Tetragonal Ti2GaAl from first principles

The starting structure is that of TiAl (P4/mmm), with 1/2 of the Al replaced by Ga in one ordered arrangement.

Method
We optimised the atoms and lattice with plane-wave PBE in Quantum ESPRESSO, keeping the symmetry. We then ran r2SCAN (GPAW) on the result. For comparison we relaxed it with the machine-learned potential MACE-MPA-0.

Computing times, on virtual CPUs of a shared server
Method | k-points | One run
PBE (Quantum ESPRESSO) | 13×13×5 | 2.3 min on 2 CPUs
r2SCAN (GPAW) | 13×13×5 | not given
MACE-MPA-0 | n/a | under 1 s on 1 CPU
One run is the wall time to compute the 4-atom cell from scratch, at fixed geometry with those k-points, plus any analysis of its bands, orbitals and charges, which differs between methods.

The density of states is a broadened average over interpolated bands, and can be 20% or more from the value at the Fermi level itself. The Fermi velocity is from interpolated bands, which at times puts it 10 to 20% too low.

Structure
The crystal is tetragonal (P4/mmm). Its primitive cell in extended XYZ format, in Å:
4
Lattice="1.9956 0 1.9956 1.9956 0 -1.9956 0 8.0211 0" pbc="T T T"
Al 0 4.011 0
Ti 1.996 1.973 0
Ti 1.996 6.048 0
Ga 0 0 0

Properties
Property | PBE | MACE-MPA-0 | r2SCAN
Formation energy (eV/atom) | −0.440 | −0.452 | n/a
Volume per atom (Å³) | 15.97 | 15.91 | n/a
Bulk modulus (GPa) | n/a | 125 | n/a
Density of states at E_F (states/eV per atom) | 0.81 | n/a | 0.71
Mean Fermi velocity (10⁵ m/s) | 3.5 | n/a | 4.0

It has no band gap in PBE, and the states at the Fermi level are mainly Ti d.

Stability
At 0 K, MACE-MPA-0 finds no imaginary vibration in a supercell of 64 atoms.